Crystal record: PbZnSeTe (R3m)

PbZnSeTe was derived from CdZnSeTe (R3m; itself made from CdTe by substitution) by replacing Cd by Pb.

How was it computed?
Structure relaxed by PBE in the program GPAW. Also run on that structure: the hybrid HSE06@PBE (GPAW). Relaxed separately: the machine-learned potential MACE-MPA-0.

Computing times, on virtual CPUs of a shared Intel Xeon (Granite Rapids) server
Method | k-points | One run
PBE (GPAW) | 7×7×7 | 3.2 min on 2 CPUs
GLLB-SC (GPAW) | 7×7×7 | 3.7 min on 1 CPU
HSE06@PBE (GPAW) | 4×4×4 | 4.2 min on 2 CPUs
MACE-MPA-0 | n/a | under 1 s on 1 CPU
One run is the wall time to compute the 4-atom cell from scratch, at fixed geometry with those k-points, plus any analysis of its bands, orbitals and charges, which differs between methods.

A machine-learned potential finds that this structure, once disturbed, distorts and gains at least 70 meV per atom. Spin-orbit coupling is left out of the properties listed below, though the crystal holds Pb and Te.

Where are the atoms?
The crystal is trigonal (R3m). Its primitive cell in fractional coordinates:
a, b, c = 8.624, 8.624, 8.624 Å; α, β, γ = 29.64°, 29.64°, 29.64°
Zn 0.5049 0.5049 0.5049
Se 0.6085 0.6085 0.6085
Pb 0.9978 0.9978 0.9978
Te 0.1387 0.1387 0.1387

What does the calculation predict?
Property | Method and value
Band gap (eV) | PBE gives 0.92, HSE06@PBE gives 1.37
Formation energy (eV/atom) | PBE gives −0.400, MACE-MPA-0 gives −0.442
Volume per atom (Å³) | PBE gives 34.73, MACE-MPA-0 gives 34.49
Harmonic-mean electron mass (m_e) | PBE gives 0.454
Harmonic-mean hole mass (m_e) | PBE gives 0.59
Highest TO phonon at Γ (cm⁻¹) | MACE-MPA-0 gives 167

In PBE the gap is indirect; the valence edge is mainly Te p and Se p. GLLB-SC in the program GPAW disagrees on the band gap, giving 1.89 eV.

What is known of its stability?
At 0 K, local-orbital PBE in the program CP2K finds it unstable, with imaginary vibration at the zone centre (down to 31i cm⁻¹).